Crystal record: Ta2VCo2Mo (C2/m)

Ta2VCo2Mo was derived from Ta2VFe3 (R-3m) by replacing 66.7% of the Fe by Co in an ordered pattern, then replacing Fe by Mn, then replacing Mn by Mo.

Method
We optimised the atoms and lattice with plane-wave r2SCAN in our DFT code, keeping the symmetry. We then ran PBEsol+SOC (VASP) on the result. For comparison we relaxed it with the hybrid HSE06 (our DFT code) and PBEsol (our DFT code).

Computing times, on virtual CPUs of a shared AMD EPYC server
Method | k-points | One run
r2SCAN (our DFT code) | 9×9×9 | 77 s on 1 CPU
PBEsol (our DFT code) | 9×9×9 | 57 s on 1 CPU
PBEsol+SOC (VASP) | 9×9×9 | not given
r2SCAN+rVV10 (our DFT code) | 9×9×9 | 59 s on 1 CPU
HSE06 (our DFT code) | 7×7×7 | 48 s on 4 CPUs
One run is the wall time to compute the 6-atom cell from scratch, at fixed geometry with those k-points, plus any analysis of its bands, orbitals and charges, which differs between methods.

The properties listed below are for a state with no moment on Co. HSE06 tends to make a metal's bands too wide and its moments too large, so a GGA is often nearer to measurement. The density of states is a broadened average over interpolated bands, and can be 20% or more from the value at the Fermi level itself.

Structure
The crystal is monoclinic (C2/m). Its primitive cell in POSCAR format:
Ta2VCo2Mo
1.0
2.4501 1.4146 3.92
-2.5157 1.4323 3.957
-0.0175 -2.8948 3.957
V Co Mo Ta
1 2 1 2
Direct
0 0 0
0 0 0.5
0 0.5 0
0.5 0 0
0.3747 0.3734 0.3734
0.6253 0.6266 0.6266

Properties
Property | r2SCAN | HSE06 | PBEsol | PBEsol+SOC
Formation energy (eV/atom) | −0.070 | 0.088 | −0.162 | n/a
Volume per atom (Å³) | 14.10 | 13.98 | 13.88 | n/a
Bulk modulus (GPa) | n/a | 252 | 249 | n/a
Density of states at E_F (states/eV per atom) | 1.18 | 0.71 | 1.28 | 1.30
Shear modulus (GPa) | n/a | 103 | 94 | n/a
Debye temperature from elasticity (K) | n/a | 399 | 381 | n/a
Highest phonon at Γ (cm⁻¹) | 342 | 345 | 347 | n/a

It has no band gap in r2SCAN, and the states at the Fermi level are mainly Co d and Ta d. It has none in HSE06 either.

Stability
At 0 K, r2SCAN finds no imaginary vibration at the zone centre.